Relaxed structures: TaNb2WCo12

In TaNb2WCo12, one Nb atom in 6 (site 1 of 2) was replaced by V, Zr or Hf. All runs used one cell of 48 atoms, in which the atoms and the lattice relaxed.

TaNb2WCo12 (P3m1), relaxed in r2SCAN:
{"group": "P3m1", "cell": {"a": 5.1, "c": 8.197}, "sites": [["Co", "3d", 0.3473, 0.1736, 0.3718], ["Co", "3d", 0.3477, 0.1739, 0.8781], ["Co", "3d", 0.5085, 0.0169, 0.1251], ["Co", "3d", 0.5096, 0.0191, 0.625], ["Nb", "1a", 0, 0, 0.6249], ["Nb", "1b", "1/3", "2/3", 0.8735], ["Ta", "1b", "1/3", "2/3", 0.3766], ["W", "1a", 0, 0, 0.1249]]}

TaNb2WCo12 (P3m1), relaxed in PBEsol:
{"group": "P3m1", "cell": {"a": 5.086, "c": 8.165}, "sites": [["Co", "3d", 0.3472, 0.1736, 0.372], ["Co", "3d", 0.3476, 0.1738, 0.8779], ["Co", "3d", 0.5082, 0.0164, 0.1249], ["Co", "3d", 0.5093, 0.0185, 0.6251], ["Nb", "1a", 0, 0, 0.6251], ["Nb", "1b", "1/3", "2/3", 0.8734], ["Ta", "1b", "1/3", "2/3", 0.3766], ["W", "1a", 0, 0, 0.1248]]}

V substituting for Nb (site 1 of 2) in TaNb2WCo12 (P3m1), 1 in 6, relaxed in r2SCAN:
{"group": "P31m", "cell": {"a": 8.812, "c": 8.174}, "sites": [["Co", "3c", 0, 0.5091, 0.875], ["Co", "3c", 0, 0.511, 0.375], ["Co", "3c", 0, 0.8301, 0.1256], ["Co", "3c", 0, 0.8303, 0.6244], ["Co", "6d", 0.1554, 0.8275, 0.375], ["Co", "6d", 0.1575, 0.8254, 0.8749], ["Co", "6d", 0.1593, 0.6679, 0.1225], ["Co", "6d", 0.1595, 0.6678, 0.6275], ["Nb", "2b", "1/3", "2/3", 0.3751], ["Nb", "3c", 0, 0.3342, 0.1264], ["Ta", "3c", 0, 0.3343, 0.6236], ["V", "1a", 0, 0, 0.375], ["W", "1a", 0, 0, 0.8751], ["W", "2b", "1/3", "2/3", 0.8751]]}

V substituting for Nb (site 1 of 2) in TaNb2WCo12 (P3m1), 1 in 6, relaxed in PBEsol:
{"group": "P31m", "cell": {"a": 8.786, "c": 8.144}, "sites": [["Co", "3c", 0, 0.5089, 0.8751], ["Co", "3c", 0, 0.5107, 0.3749], ["Co", "3c", 0, 0.8301, 0.1258], ["Co", "3c", 0, 0.8302, 0.6242], ["Co", "6d", 0.1558, 0.8278, 0.3748], ["Co", "6d", 0.1578, 0.8256, 0.8751], ["Co", "6d", 0.1594, 0.6679, 0.1227], ["Co", "6d", 0.1596, 0.6678, 0.6274], ["Nb", "2b", "1/3", "2/3", 0.375], ["Nb", "3c", 0, 0.3343, 0.1263], ["Ta", "3c", 0, 0.3343, 0.6237], ["V", "1a", 0, 0, 0.3749], ["W", "1a", 0, 0, 0.8751], ["W", "2b", "1/3", "2/3", 0.8752]]}

Zr substituting for Nb (site 1 of 2) in TaNb2WCo12 (P3m1), 1 in 6, relaxed in r2SCAN:
{"group": "P31m", "cell": {"a": 8.849, "c": 8.215}, "sites": [["Co", "3c", 0, 0.1768, 0.3686], ["Co", "3c", 0, 0.1771, 0.8813], ["Co", "3c", 0, 0.4915, 0.625], ["Co", "3c", 0, 0.4923, 0.1251], ["Co", "6d", 0.1582, 0.3375, 0.625], ["Co", "6d", 0.1589, 0.3344, 0.1251], ["Co", "6d", 0.1596, 0.4939, 0.8788], ["Co", "6d", 0.1598, 0.4941, 0.3712], ["Nb", "2b", "1/3", "2/3", 0.6249], ["Nb", "3c", 0, 0.6675, 0.8729], ["Ta", "3c", 0, 0.6675, 0.3772], ["W", "1a", 0, 0, 0.1248], ["W", "2b", "1/3", "2/3", 0.1249], ["Zr", "1a", 0, 0, 0.6248]]}

Zr substituting for Nb (site 1 of 2) in TaNb2WCo12 (P3m1), 1 in 6, relaxed in PBEsol:
{"group": "P31m", "cell": {"a": 8.823, "c": 8.181}, "sites": [["Co", "3c", 0, 0.5075, 0.125], ["Co", "3c", 0, 0.5081, 0.6251], ["Co", "3c", 0, 0.8231, 0.881], ["Co", "3c", 0, 0.8233, 0.3689], ["Co", "6d", 0.1586, 0.8212, 0.6251], ["Co", "6d", 0.159, 0.8246, 0.1249], ["Co", "6d", 0.1597, 0.6657, 0.8785], ["Co", "6d", 0.1598, 0.6657, 0.3715], ["Nb", "2b", "1/3", "2/3", 0.6251], ["Nb", "3c", 0, 0.3324, 0.8731], ["Ta", "3c", 0, 0.3324, 0.377], ["W", "1a", 0, 0, 0.1248], ["W", "2b", "1/3", "2/3", 0.1248], ["Zr", "1a", 0, 0, 0.6249]]}

Hf substituting for Nb (site 1 of 2) in TaNb2WCo12 (P3m1), 1 in 6, relaxed in r2SCAN:
{"group": "P31m", "cell": {"a": 8.846, "c": 8.212}, "sites": [["Co", "3c", 0, 0.5077, 0.8749], ["Co", "3c", 0, 0.5086, 0.375], ["Co", "3c", 0, 0.8234, 0.1192], ["Co", "3c", 0, 0.8237, 0.6309], ["Co", "6d", 0.1581, 0.8211, 0.375], ["Co", "6d", 0.1588, 0.8245, 0.8749], ["Co", "6d", 0.1595, 0.6658, 0.1213], ["Co", "6d", 0.1598, 0.6658, 0.6287], ["Hf", "1a", 0, 0, 0.3752], ["Nb", "2b", "1/3", "2/3", 0.3751], ["Nb", "3c", 0, 0.3325, 0.1271], ["Ta", "3c", 0, 0.3325, 0.6227], ["W", "1a", 0, 0, 0.8752], ["W", "2b", "1/3", "2/3", 0.8751]]}

Hf substituting for Nb (site 1 of 2) in TaNb2WCo12 (P3m1), 1 in 6, relaxed in PBEsol:
{"group": "P31m", "cell": {"a": 8.821, "c": 8.179}, "sites": [["Co", "3c", 0, 0.1763, 0.3693], ["Co", "3c", 0, 0.1765, 0.8806], ["Co", "3c", 0, 0.4918, 0.6251], ["Co", "3c", 0, 0.4925, 0.125], ["Co", "6d", 0.1585, 0.337, 0.6251], ["Co", "6d", 0.1589, 0.3343, 0.1249], ["Co", "6d", 0.1596, 0.4938, 0.8784], ["Co", "6d", 0.1598, 0.494, 0.3716], ["Hf", "1a", 0, 0, 0.6249], ["Nb", "2b", "1/3", "2/3", 0.6251], ["Nb", "3c", 0, 0.6675, 0.8731], ["Ta", "3c", 0, 0.6675, 0.377], ["W", "1a", 0, 0, 0.1247], ["W", "2b", "1/3", "2/3", 0.1248]]}
